Relaxed structures: Sr2Y2Cu2SeSTe4

Superlattices of Sr2Y2Cu2SeSTe4 and Sr2Y2Ag2SeSTe4 were built with (100) interfaces. Each has n planes of Cu and then n of Ag, and n was varied. Indices refer to the conventional cell of the ordered crystal (Amm2). Each stands free: its atoms and lattice relaxed, so the two kinds of layer share one in-plane lattice. The two pure crystals are given unstrained, in the same structure.

Sr2Y2CuAgSeSTe4 (Amm2), 1 + 1 superlattice, relaxed in PBEsol (GPAW):
{"group": "Amm2", "cell": {"a": 10.539, "b": 4.242, "c": 14.212}, "sites": [["Ag", "2a", 0, 0, 0.4783], ["Cu", "2b", 0.5, 0, 0.5237], ["S", "2a", 0, 0, 0.0774], ["Se", "2b", 0.5, 0, 0.9312], ["Sr", "2a", 0, 0, 0.7284], ["Sr", "2b", 0.5, 0, 0.2691], ["Te", "4c", 0.1939, 0, 0.3499], ["Te", "4c", 0.3136, 0, 0.6449], ["Y", "4c", 0.2454, 0, 0.0012]]}

Sr2Y2CuAgSeSTe4 (Cm), 2 + 2 superlattice, relaxed in PBEsol (GPAW):
{"group": "Cm", "cell": {"a": 14.215, "b": 4.24, "c": 21.095, "beta": 90.02}, "sites": [["Ag", "2a", 0.0266, 0.5, 0.374], ["Ag", "2a", 0.4792, 0, 0.626], ["Cu", "2a", 0.025, 0.5, 0.8759], ["Cu", "2a", 0.4798, 0, 0.124], ["S", "2a", 0.065, 0, 0.1245], ["S", "2a", 0.0786, 0, 0.6255], ["Se", "2a", 0.4188, 0.5, 0.3746], ["Se", "2a", 0.4326, 0.5, 0.8753], ["Sr", "2a", 0.2227, 0.5, 0.1222], ["Sr", "2a", 0.2304, 0.5, 0.6276], ["Sr", "2a", 0.2624, 0, 0.3729], ["Sr", "2a", 0.2717, 0, 0.8774], ["Te", "2a", 0.1461, 0.5, 0.9691], ["Te", "2a", 0.147, 0.5, 0.7835], ["Te", "2a", 0.149, 0.5, 0.2742], ["Te", "2a", 0.1497, 0.5, 0.4733], ["Te", "2a", 0.351, 0, 0.5292], ["Te", "2a", 0.352, 0, 0.7236], ["Te", "2a", 0.3539, 0, 0.2145], ["Te", "2a", 0.3548, 0, 0.0325], ["Y", "2a", 0.0008, 0, 0.5028], ["Y", "2a", 0.0009, 0, 0.0027], ["Y", "2a", 0.0037, 0, 0.7482], ["Y", "2a", 0.4982, 0.5, 0.2462]]}

Sr2Y2Ag2SeSTe4 (Amm2), relaxed in PBEsol (GPAW):
{"group": "Amm2", "cell": {"a": 10.579, "b": 4.298, "c": 14.299}, "sites": [["Ag", "2a", 0, 0, 0.4753], ["Ag", "2b", 0.5, 0, 0.5192], ["S", "2b", 0.5, 0, 0.9227], ["Se", "2a", 0, 0, 0.0801], ["Sr", "2a", 0, 0, 0.7367], ["Sr", "2b", 0.5, 0, 0.2697], ["Te", "4c", 0.1972, 0, 0.3515], ["Te", "4c", 0.3071, 0, 0.6476], ["Y", "4c", 0.2556, 0, 0.9991]]}
